Relaxed structures: TaRu2

In TaRu2, every Ru atom was replaced by Al, Ag or Ir. Each began in the structure of TaRu2, and the atoms and the lattice relaxed within its symmetry.

TaRu2 (P6422), unstable to distortion according to a learned potential, relaxed in LAK (VASP):
{"group": "P6_422", "cell": {"a": 4.903, "c": 6.879}, "sites": [["Ru", "6j", 0.1752, 0.3504, 0.5], ["Ta", "3d", 0, 0.5, "5/6"]]}

TaAg2 (P6422), unstable to distortion according to a learned potential, relaxed in PBEsol (VASP):
{"group": "P6_422", "cell": {"a": 4.889, "c": 7.393}, "sites": [["Ag", "6j", 0.1631, 0.3262, 0.5], ["Ta", "3d", 0, 0.5, "5/6"]]}

TaIr2 (P6422), unstable to distortion according to a learned potential, relaxed in PBEsol (VASP):
{"group": "P6_422", "cell": {"a": 4.84, "c": 6.842}, "sites": [["Ir", "6j", 0.1693, 0.3385, 0.5], ["Ta", "3d", 0, 0.5, "5/6"]]}

TaIr2 (P6422), unstable to distortion according to a learned potential, relaxed in LAK (VASP):
{"group": "P6_422", "cell": {"a": 4.913, "c": 6.915}, "sites": [["Ir", "6j", 0.1697, 0.3395, 0.5], ["Ta", "3d", 0, 0.5, "5/6"]]}

TaAl2 (P6422), held on the lattice of TaRu2, relaxed in r2SCAN (VASP):
{"group": "P6_422", "cell": {"a": 4.827, "c": 6.811}, "sites": [["Al", "6j", 0.1699, 0.3397, 0.5], ["Ta", "3d", 0, 0.5, "5/6"]]}

TaAl2 (P6422), held on the lattice of TaRu2, relaxed in PBEsol (VASP):
{"group": "P6_422", "cell": {"a": 4.792, "c": 6.787}, "sites": [["Al", "6j", 0.1701, 0.3402, 0.5], ["Ta", "3d", 0, 0.5, "5/6"]]}
